Computed properties of InGa5TeSe2S3 (Cm)

This crystal was built from InGa5TeSe5 (Cm; itself made from GaSe by substitution) by replacing 60% of the Se by S in an ordered pattern.

Method
VASP relaxed the cell in r2SCAN+D3(BJ), with PBE PAW potentials (S, Ga_d, Se, In_d, Te), a 450 eV cutoff, Gaussian smearing of 0.02 eV. That geometry also served for the hybrid HSE06+D3(BJ) (VASP).

Computing times, on virtual CPUs of a shared AMD EPYC server
Method | k-points | One run
r2SCAN+D3(BJ) (VASP) | 6×6×6 | not given
r2SCAN+D3(BJ) (GPAW) | 6×6×6 | 17 min on 8 CPUs
r2SCAN+rVV10 (VASP) | 6×6×6 | not given
rMS-RPBEl (VASP) | 6×6×6 | not given
HSE06+D3(BJ) (VASP) | 4×4×4 | not given
One run is the wall time to compute the 12-atom cell from scratch, at fixed geometry with those k-points, plus any analysis of its bands, orbitals and charges, which differs between methods.

Spin-orbit coupling is left out of the properties listed below, though the crystal holds Te. The formation energy's elemental references include the S8 molecule.

Structure
The crystal is monoclinic (Cm). Its primitive cell in fractional coordinates:
a, b, c = 3.769, 8.425, 9.904 Å; α, β, γ = 82.34°, 100.97°, 102.92°
Ga 0.9382 0.8554 0.021
Ga 0.7421 0.1561 0.328
Ga 0.601 0.8572 0.3449
Ga 0.4076 0.1649 0.6503
Ga 0.0684 0.1529 0.984
S 0.9946 0.7418 0.2474
S 0.9112 0.2879 0.5345
S 0.5703 0.2761 0.8645
Se 0.2476 0.2951 0.2001
Se 0.6214 0.6832 0.5595
In 0.2586 0.8478 0.6694
Te 0.3031 0.6756 0.9305

Properties
Property | Method and value
Band gap (eV) | r2SCAN+D3(BJ) gives 1.42, HSE06+D3(BJ) gives 1.85
Formation energy (eV/atom) | r2SCAN+D3(BJ) gives −0.665
Volume per atom (Å³) | r2SCAN+D3(BJ) gives 24.96
Harmonic-mean electron mass (m_e) | r2SCAN+D3(BJ) gives 0.195

In r2SCAN+D3(BJ) the gap is direct; the valence edge is mainly S p and Se p. Rev-vdW-DF2 in the program VASP disagrees on the band gap, giving 0.75 eV.

Stability
Its r2SCAN+D3(BJ) energy of mixing from InGa5TeSe5 and InGa5TeS5 in the Cm structure is +4 meV/atom.